Relaxed structures: AuCu

In AuCu, one Cu atom in 16 was replaced by Mn, Co or Zn. All runs used one cell of 32 atoms, in which the atoms and the lattice relaxed.

AuCu (P4/mmm), relaxed in r2SCAN+rVV10:
{"group": "P4/mmm", "cell": {"a": 2.854, "c": 3.509}, "sites": [["Au", "1d", 0.5, 0.5, 0.5], ["Cu", "1a", 0, 0, 0]]}

AuCu (P4/mmm), relaxed in HSE06:
{"group": "P4/mmm", "cell": {"a": 2.874, "c": 3.582}, "sites": [["Au", "1d", 0.5, 0.5, 0.5], ["Cu", "1a", 0, 0, 0]]}

Mn substituting for Cu in AuCu (P4/mmm), 1 in 16, spin-polarized, relaxed in r2SCAN:
{"group": "I4/mmm", "cell": {"a": 8.183, "c": 13.988}, "sites": [["Au", "16n", 0, 0.2492, 0.3749], ["Au", "16n", 0, 0.2526, 0.1263], ["Cu", "2b", 0, 0, 0.5], ["Cu", "4c", 0, 0.5, 0], ["Cu", "4d", 0, 0.5, 0.25], ["Cu", "4e", 0, 0, 0.2493], ["Cu", "8f", 0.25, 0.25, 0.25], ["Cu", "8h", 0.2498, 0.2498, 0.5], ["Mn", "2a", 0, 0, 0]]}

Mn substituting for Cu in AuCu (P4/mmm), 1 in 16, spin-polarized, relaxed in PBEsol:
{"group": "I4/mmm", "cell": {"a": 8.053, "c": 14.093}, "sites": [["Au", "16n", 0, 0.2493, 0.3749], ["Au", "16n", 0, 0.2518, 0.1258], ["Cu", "2b", 0, 0, 0.5], ["Cu", "4c", 0, 0.5, 0], ["Cu", "4d", 0, 0.5, 0.25], ["Cu", "4e", 0, 0, 0.2495], ["Cu", "8f", 0.25, 0.25, 0.25], ["Cu", "8h", 0.2498, 0.2498, 0], ["Mn", "2a", 0, 0, 0]]}

Mn substituting for Cu in AuCu (P4/mmm), 1 in 16, spin-polarized, relaxed in r2SCAN+rVV10:
{"group": "I4/mmm", "cell": {"a": 8.131, "c": 13.947}, "sites": [["Au", "16n", 0, 0.2492, 0.3749], ["Au", "16n", 0, 0.2525, 0.1263], ["Cu", "2b", 0, 0, 0.5], ["Cu", "4c", 0, 0.5, 0], ["Cu", "4d", 0, 0.5, 0.25], ["Cu", "4e", 0, 0, 0.2494], ["Cu", "8f", 0.25, 0.25, 0.25], ["Cu", "8h", 0.2498, 0.2498, 0.5], ["Mn", "2a", 0, 0, 0]]}

Mn substituting for Cu in AuCu (P4/mmm), 1 in 16, spin-polarized, relaxed in HSE06:
{"group": "I4/mmm", "cell": {"a": 8.128, "c": 14.465}, "sites": [["Au", "16n", 0, 0.2491, 0.3747], ["Au", "16n", 0, 0.2527, 0.1262], ["Cu", "2b", 0, 0, 0.5], ["Cu", "4c", 0, 0.5, 0], ["Cu", "4d", 0, 0.5, 0.25], ["Cu", "4e", 0, 0, 0.2492], ["Cu", "8f", 0.25, 0.25, 0.25], ["Cu", "8h", 0.2489, 0.2489, 0.5], ["Mn", "2a", 0, 0, 0]]}

Co substituting for Cu in AuCu (P4/mmm), 1 in 16, spin-polarized, relaxed in r2SCAN:
{"group": "I4/mmm", "cell": {"a": 8.117, "c": 14.124}, "sites": [["Au", "16n", 0, 0.2498, 0.3752], ["Au", "16n", 0, 0.2503, 0.1254], ["Co", "2a", 0, 0, 0], ["Cu", "2b", 0, 0, 0.5], ["Cu", "4c", 0, 0.5, 0], ["Cu", "4d", 0, 0.5, 0.25], ["Cu", "4e", 0, 0, 0.2501], ["Cu", "8f", 0.25, 0.25, 0.25], ["Cu", "8h", 0.2485, 0.2485, 0]]}

Co substituting for Cu in AuCu (P4/mmm), 1 in 16, spin-polarized, relaxed in PBEsol:
{"group": "I4/mmm", "cell": {"a": 8.02, "c": 14.116}, "sites": [["Au", "16n", 0, 0.2496, 0.1252], ["Au", "16n", 0, 0.25, 0.3754], ["Co", "2a", 0, 0, 0], ["Cu", "2b", 0, 0, 0.5], ["Cu", "4c", 0, 0.5, 0], ["Cu", "4d", 0, 0.5, 0.25], ["Cu", "4e", 0, 0, 0.2504], ["Cu", "8f", 0.25, 0.25, 0.25], ["Cu", "8h", 0.2476, 0.2476, 0]]}

Co substituting for Cu in AuCu (P4/mmm), 1 in 16, spin-polarized, relaxed in r2SCAN+rVV10:
{"group": "I4/mmm", "cell": {"a": 8.078, "c": 14.04}, "sites": [["Au", "16n", 0, 0.2498, 0.3753], ["Au", "16n", 0, 0.2503, 0.1254], ["Co", "2a", 0, 0, 0], ["Cu", "2b", 0, 0, 0.5], ["Cu", "4c", 0, 0.5, 0], ["Cu", "4d", 0, 0.5, 0.25], ["Cu", "4e", 0, 0, 0.2501], ["Cu", "8f", 0.25, 0.25, 0.25], ["Cu", "8h", 0.2485, 0.2485, 0]]}

Co substituting for Cu in AuCu (P4/mmm), 1 in 16, spin-polarized, relaxed in HSE06:
{"group": "I4/mmm", "cell": {"a": 8.119, "c": 14.411}, "sites": [["Au", "16n", 0, 0.2497, 0.3749], ["Au", "16n", 0, 0.2507, 0.1253], ["Co", "2a", 0, 0, 0], ["Cu", "2b", 0, 0, 0.5], ["Cu", "4c", 0, 0.5, 0], ["Cu", "4d", 0, 0.5, 0.25], ["Cu", "4e", 0, 0, 0.2499], ["Cu", "8f", 0.25, 0.25, 0.25], ["Cu", "8h", 0.2499, 0.2499, 0]]}

Zn substituting for Cu in AuCu (P4/mmm), 1 in 16, relaxed in r2SCAN:
{"group": "I4/mmm", "cell": {"a": 8.197, "c": 13.887}, "sites": [["Au", "16n", 0, 0.2499, 0.3747], ["Au", "16n", 0, 0.2509, 0.1253], ["Cu", "2b", 0, 0, 0.5], ["Cu", "4c", 0, 0.5, 0], ["Cu", "4d", 0, 0.5, 0.25], ["Cu", "4e", 0, 0, 0.2501], ["Cu", "8f", 0.25, 0.25, 0.25], ["Cu", "8h", 0.2484, 0.2484, 0.5], ["Zn", "2a", 0, 0, 0]]}

Zn substituting for Cu in AuCu (P4/mmm), 1 in 16, relaxed in PBEsol:
{"group": "I4/mmm", "cell": {"a": 8.102, "c": 13.898}, "sites": [["Au", "16n", 0, 0.2498, 0.3747], ["Au", "16n", 0, 0.251, 0.1253], ["Cu", "2b", 0, 0, 0.5], ["Cu", "4c", 0, 0.5, 0], ["Cu", "4d", 0, 0.5, 0.25], ["Cu", "4e", 0, 0, 0.25], ["Cu", "8f", 0.25, 0.25, 0.25], ["Cu", "8h", 0.2484, 0.2484, 0.5], ["Zn", "2a", 0, 0, 0]]}

Zn substituting for Cu in AuCu (P4/mmm), 1 in 16, relaxed in r2SCAN+rVV10:
{"group": "I4/mmm", "cell": {"a": 8.148, "c": 13.835}, "sites": [["Au", "16n", 0, 0.2499, 0.3747], ["Au", "16n", 0, 0.2509, 0.1253], ["Cu", "2b", 0, 0, 0.5], ["Cu", "4c", 0, 0.5, 0], ["Cu", "4d", 0, 0.5, 0.25], ["Cu", "4e", 0, 0, 0.2501], ["Cu", "8f", 0.25, 0.25, 0.25], ["Cu", "8h", 0.2485, 0.2485, 0.5], ["Zn", "2a", 0, 0, 0]]}

Zn substituting for Cu in AuCu (P4/mmm), 1 in 16, relaxed in HSE06:
{"group": "I4/mmm", "cell": {"a": 8.149, "c": 14.316}, "sites": [["Au", "16n", 0, 0.2498, 0.3745], ["Au", "16n", 0, 0.2509, 0.125], ["Cu", "2b", 0, 0, 0.5], ["Cu", "4c", 0, 0.5, 0], ["Cu", "4d", 0, 0.5, 0.25], ["Cu", "4e", 0, 0, 0.2496], ["Cu", "8f", 0.25, 0.25, 0.25], ["Cu", "8h", 0.2481, 0.2481, 0.5], ["Zn", "2a", 0, 0, 0]]}
